Au3Cu3Sn2 (Pm)

The starting structure is that of Cu3Sn (P6_3/mmc), with half of the Cu replaced by Au in one ordered arrangement.

How was it computed?
We optimised the atoms and lattice with plane-wave PBE in VASP, keeping the symmetry. For comparison we relaxed it with the machine-learned potential PET-OMat-S.

Computing times, on virtual CPUs of a shared server
Method | k-points | One run
PBE (VASP) | 7×9×7 | 5.3 min on 2 CPUs
TPSS (VASP) | 7×9×7 | 7.8 min on 8 CPUs
PET-OMat-S | n/a | under 1 s on 1 CPU
One run is the wall time to compute the 8-atom cell from scratch, at fixed geometry with those k-points, plus any analysis of its bands, orbitals and charges, which differs between methods.

The density of states is a broadened average over interpolated bands, and can be 20% or more from the value at the Fermi level itself.

What does the calculation predict?
Property | Method and value
Formation energy (eV/atom) | PBE gives −0.028, PET-OMat-S gives −0.039
Volume per atom (Å³) | PBE gives 17.46, PET-OMat-S gives 17.36
Bulk modulus (GPa) | PET-OMat-S gives 90
Density of states at E_F (states/eV per atom) | PBE gives 0.29

It has no band gap in PBE.

What is known of its stability?
At 0 K, PET-OMat-S finds a vibration that is very soft or unstable.

Where are the atoms?
The crystal is monoclinic (Pm). Its primitive cell in extended XYZ format, in Å:
8
Lattice="5.8166 0 0.3055 0 4.5065 0 -2.6454 0 5.1894" pbc="T T T"
Cu 3.216 2.253 3.979
Cu 0.046 0 1.523
Cu 1.31 2.253 0.802
Sn 0.315 2.253 3.42
Sn 2.786 0 1.948
Au 1.813 0 4.625
Au 4.352 2.253 1.326
Au -1.153 0 4.356